Relaxed structures: TaZr2NbSi4

In TaZr2NbSi4, every Zr atom was replaced by V or Hf. Each began in the structure of TaZr2NbSi4, and the atoms and the lattice relaxed within its symmetry.

TaV2NbSi4 (Pmmm), held on the lattice of TaZr2NbSi4, relaxed in PBEsol (VASP):
{"group": "Pmmm", "cell": {"a": 3.707, "b": 4.671, "c": 7.598}, "sites": [["Nb", "1e", 0, 0.5, 0], ["Si", "2q", 0, 0, 0.2501], ["Si", "2t", 0.5, 0.5, 0.2504], ["Ta", "1g", 0, 0.5, 0.5], ["V", "1b", 0.5, 0, 0], ["V", "1d", 0.5, 0, 0.5]]}
